Relaxed structures: NiSi3P4

Biaxial strain was applied to NiSi3P4 in the (110) plane. Positive strain is tensile. The atoms and the rest of the lattice relaxed, so that the only stress is the imposed one.

NiSi3P4 (I-42m), relaxed in PBEsol (VASP):
{"group": "I-42m", "cell": {"a": 5.163, "c": 10.353}, "sites": [["Ni", "2a", 0, 0, 0], ["P", "8i", 0.2408, 0.2408, 0.8817], ["Si", "2b", 0, 0, 0.5], ["Si", "4d", 0, 0.5, 0.25]]}

NiSi3P4 (I-42m), -0.75% biaxial strain in the (110) plane, relaxed in PBEsol (VASP):
{"group": "Fmm2", "cell": {"a": 7.246, "b": 7.338, "c": 10.277}, "sites": [["Ni", "4a", 0, 0, 0.9993], ["P", "8c", 0, 0.2408, 0.8822], ["P", "8d", 0.2411, 0, 0.1188], ["Si", "4a", 0, 0, 0.4993], ["Si", "8b", 0.25, 0.25, 0.2497]]}

NiSi3P4 (I-42m), +0.75% biaxial strain in the (110) plane, relaxed in PBEsol (VASP):
{"group": "Fmm2", "cell": {"a": 7.267, "b": 7.356, "c": 10.432}, "sites": [["Ni", "4a", 0, 0, 0.9993], ["P", "8c", 0, 0.2405, 0.8822], ["P", "8d", 0.2407, 0, 0.1187], ["Si", "4a", 0, 0, 0.4994], ["Si", "8b", 0.25, 0.25, 0.2497]]}

NiSi3P4 (I-42m), +1.5% biaxial strain in the (110) plane, relaxed in PBEsol (VASP):
{"group": "Fmm2", "cell": {"a": 7.235, "b": 7.411, "c": 10.51}, "sites": [["Ni", "4a", 0, 0, 0.9985], ["P", "8c", 0, 0.2403, 0.8826], ["P", "8d", 0.2407, 0, 0.1192], ["Si", "4a", 0, 0, 0.4989], ["Si", "8b", 0.25, 0.25, 0.2495]]}

NiSi3P4 (I-42m), +1.5% biaxial strain in the (110) plane, other dimensions held, relaxed in PBEsol (VASP):
{"group": "Fmm2", "cell": {"a": 7.301, "b": 7.411, "c": 10.51}, "sites": [["Ni", "4a", 0, 0, 0.9991], ["P", "8c", 0, 0.2403, 0.8824], ["P", "8d", 0.2405, 0, 0.1187], ["Si", "4a", 0, 0, 0.4993], ["Si", "8b", 0.25, 0.25, 0.2497]]}
